Relaxed structures: K2OsBr6

In K2OsBr6, one Br atom in 24 was replaced by Cl or Se. All runs used one cell of 36 atoms, in which the atoms and the lattice relaxed.

K2OsBr6 (Fm-3m), spin-polarized, relaxed in r2SCAN (VASP):
{"group": "Fm-3m", "cell": {"a": 10.35}, "sites": [["Br", "24e", 0, 0, 0.2406], ["K", "8c", 0.25, 0.25, 0.25], ["Os", "4a", 0, 0, 0]]}

Cl substituting for Br in K2OsBr6 (Fm-3m), 1 in 24, spin-polarized, relaxed in r2SCAN (VASP):
{"group": "P4mm", "cell": {"a": 10.508, "c": 10.057}, "sites": [["Br", "1a", 0, 0, 0.2472], ["Br", "1a", 0, 0, 0.7517], ["Br", "1b", 0.5, 0.5, 0.7598], ["Br", "2c", 0, 0.5, 0.2538], ["Br", "2c", 0, 0.5, 0.7448], ["Br", "4e", 0, 0.2371, 0.9995], ["Br", "4e", 0, 0.2617, 0.4994], ["Br", "4f", 0.2388, 0.5, 0.4983], ["Br", "4f", 0.2613, 0.5, 0.0047], ["Cl", "1b", 0.5, 0.5, 0.2356], ["K", "4d", 0.2475, 0.2475, 0.7463], ["K", "4d", 0.2492, 0.2492, 0.2533], ["Os", "1a", 0, 0, 0.9996], ["Os", "1b", 0.5, 0.5, 0.0051], ["Os", "2c", 0, 0.5, 0.499]]}

Se substituting for Br in K2OsBr6 (Fm-3m), 1 in 24, spin-polarized, relaxed in r2SCAN (VASP):
{"group": "P4mm", "cell": {"a": 10.385, "c": 10.279}, "sites": [["Br", "1a", 0, 0, 0.2363], ["Br", "1a", 0, 0, 0.7503], ["Br", "1b", 0.5, 0.5, 0.7771], ["Br", "2c", 0, 0.5, 0.2514], ["Br", "2c", 0, 0.5, 0.7384], ["Br", "4e", 0, 0.2395, 0.9931], ["Br", "4e", 0, 0.2617, 0.4945], ["Br", "4f", 0.2412, 0.5, 0.4944], ["Br", "4f", 0.2597, 0.5, 0.0144], ["K", "4d", 0.2439, 0.2439, 0.2406], ["K", "4d", 0.2639, 0.2639, 0.7568], ["Os", "1a", 0, 0, 0.9916], ["Os", "1b", 0.5, 0.5, 0.0422], ["Os", "2c", 0, 0.5, 0.4935], ["Se", "1b", 0.5, 0.5, 0.2606]]}

Se substituting for Br in K2OsBr6 (Fm-3m), 1 in 24, spin-polarized, relaxed in PBEsol (GPAW) (doubtful):
{"group": "P4mm", "cell": {"a": 10.309, "c": 9.852}, "sites": [["Br", "1a", 0, 0, 0.2382], ["Br", "1a", 0, 0, 0.7373], ["Br", "1b", 0.5, 0.5, 0.7848], ["Br", "2c", 0, 0.5, 0.2384], ["Br", "2c", 0, 0.5, 0.7397], ["Br", "4e", 0, 0.2402, 0.9878], ["Br", "4e", 0, 0.2602, 0.4894], ["Br", "4f", 0.2408, 0.5, 0.4918], ["Br", "4f", 0.2616, 0.5, 0.0287], ["K", "4d", 0.2378, 0.2378, 0.244], ["K", "4d", 0.26, 0.26, 0.752], ["Os", "1a", 0, 0, 0.9862], ["Os", "1b", 0.5, 0.5, 0.062], ["Os", "2c", 0, 0.5, 0.4856], ["Se", "1b", 0.5, 0.5, 0.2894]]}
